Relaxed structures: Sn4AsI5

In Sn4AsI5, a fraction x of the I atoms was replaced by Br. Every composition used one cell of 10 atoms with 5 of these sites, and the atoms and the lattice relaxed.

Sn4AsI5 (C2/m), relaxed in LDA (SIESTA):
{"group": "C2/m", "cell": {"a": 19.142, "b": 4.34, "c": 8.671, "beta": 104.26}, "sites": [["As", "2a", 0, 0, 0], ["I", "2c", 0, 0, 0.5], ["I", "4i", 0.1666, 0.5, 0.8163], ["I", "4i", 0.1717, 0.5, 0.3464], ["Sn", "4i", 0.0041, 0.5, 0.2297], ["Sn", "4i", 0.1556, 0, 0.0774]]}

Sn4AsI3Br2 (C2/m), relaxed in PBEsol (our DFT code):
{"group": "C2/m", "cell": {"a": 18.778, "b": 4.346, "c": 8.782, "beta": 104.07}, "sites": [["As", "2a", 0, 0, 0], ["Br", "4i", 0.1647, 0.5, 0.8439], ["I", "2c", 0, 0, 0.5], ["I", "4i", 0.1708, 0.5, 0.3402], ["Sn", "4i", 0.0002, 0.5, 0.7736], ["Sn", "4i", 0.1571, 0, 0.0782]]}

Sn4AsI3Br2 (C2/m), relaxed in r2SCAN (our DFT code):
{"group": "C2/m", "cell": {"a": 19.138, "b": 4.414, "c": 8.931, "beta": 103.81}, "sites": [["As", "2a", 0, 0, 0], ["Br", "4i", 0.1612, 0.5, 0.8429], ["I", "2c", 0, 0, 0.5], ["I", "4i", 0.1695, 0.5, 0.3332], ["Sn", "4i", 0.0002, 0.5, 0.2261], ["Sn", "4i", 0.1542, 0, 0.0742]]}

Sn4AsI2Br3 (C2/m), relaxed in PBEsol (our DFT code):
{"group": "C2/m", "cell": {"a": 18.808, "b": 4.293, "c": 8.477, "beta": 102.86}, "sites": [["As", "2a", 0, 0, 0], ["Br", "2c", 0, 0, 0.5], ["Br", "4i", 0.166, 0.5, 0.8356], ["I", "4i", 0.1674, 0.5, 0.3507], ["Sn", "4i", 0.002, 0.5, 0.7633], ["Sn", "4i", 0.1562, 0, 0.0791]]}

Sn4AsI2Br3 (C2/m), relaxed in r2SCAN (our DFT code):
{"group": "C2/m", "cell": {"a": 19.18, "b": 4.36, "c": 8.612, "beta": 102.62}, "sites": [["As", "2a", 0, 0, 0], ["Br", "2c", 0, 0, 0.5], ["Br", "4i", 0.1623, 0.5, 0.8342], ["I", "4i", 0.1661, 0.5, 0.3436], ["Sn", "4i", 0.0015, 0.5, 0.7637], ["Sn", "4i", 0.1533, 0, 0.0746]]}

Sn4AsI2Br3 (C2/m), relaxed in LDA (SIESTA):
{"group": "C2/m", "cell": {"a": 18.576, "b": 4.271, "c": 8.35, "beta": 102.88}, "sites": [["As", "2a", 0, 0, 0], ["Br", "2c", 0, 0, 0.5], ["Br", "4i", 0.1662, 0.5, 0.8264], ["I", "4i", 0.1707, 0.5, 0.3541], ["Sn", "4i", 0.0006, 0.5, 0.76], ["Sn", "4i", 0.1585, 0, 0.077]]}

Sn4AsIBr4 (Cm), relaxed in PBEsol (our DFT code):
{"group": "Cm", "cell": {"a": 18.807, "b": 4.277, "c": 8.477, "beta": 104.33}, "sites": [["As", "2a", 0.0006, 0, 0.9997], ["Br", "2a", 0.0039, 0, 0.5008], ["Br", "2a", 0.1618, 0.5, 0.3334], ["Br", "2a", 0.1649, 0.5, 0.8463], ["Br", "2a", 0.3372, 0, 0.1634], ["I", "2a", 0.3293, 0, 0.6432], ["Sn", "2a", 0.0007, 0.5, 0.7644], ["Sn", "2a", 0.0007, 0.5, 0.2407], ["Sn", "2a", 0.1573, 0, 0.091], ["Sn", "2a", 0.3436, 0.5, 0.9171]]}

Sn4AsIBr4 (Cm), relaxed in r2SCAN (our DFT code):
{"group": "Cm", "cell": {"a": 19.214, "b": 4.332, "c": 8.696, "beta": 104.92}, "sites": [["As", "2a", 0.0007, 0, 0.9948], ["Br", "2a", 0.0051, 0, 0.4843], ["Br", "2a", 0.16, 0.5, 0.3292], ["Br", "2a", 0.1621, 0.5, 0.8515], ["Br", "2a", 0.3408, 0, 0.1609], ["I", "2a", 0.3291, 0, 0.6489], ["Sn", "2a", 0.0016, 0.5, 0.2479], ["Sn", "2a", 0.1547, 0, 0.0902], ["Sn", "2a", 0.3461, 0.5, 0.9186], ["Sn", "2a", 0.4998, 0, 0.7737]]}

Sn4AsBr5 (C2/m), relaxed in PBEsol (our DFT code):
{"group": "C2/m", "cell": {"a": 18.829, "b": 4.262, "c": 8.487, "beta": 104.35}, "sites": [["As", "2a", 0, 0, 0], ["Br", "2c", 0, 0, 0.5], ["Br", "4i", 0.1608, 0.5, 0.3336], ["Br", "4i", 0.1633, 0.5, 0.8457], ["Sn", "4i", 0.0002, 0.5, 0.7618], ["Sn", "4i", 0.1564, 0, 0.0913]]}

Sn4AsBr5 (C2/m), relaxed in r2SCAN (our DFT code):
{"group": "C2/m", "cell": {"a": 19.469, "b": 4.328, "c": 8.583, "beta": 108.95}, "sites": [["As", "2a", 0, 0, 0], ["Br", "2c", 0, 0, 0.5], ["Br", "4i", 0.1588, 0.5, 0.869], ["Br", "4i", 0.1628, 0.5, 0.3561], ["Sn", "4i", 0.0022, 0.5, 0.2398], ["Sn", "4i", 0.1555, 0, 0.1121]]}
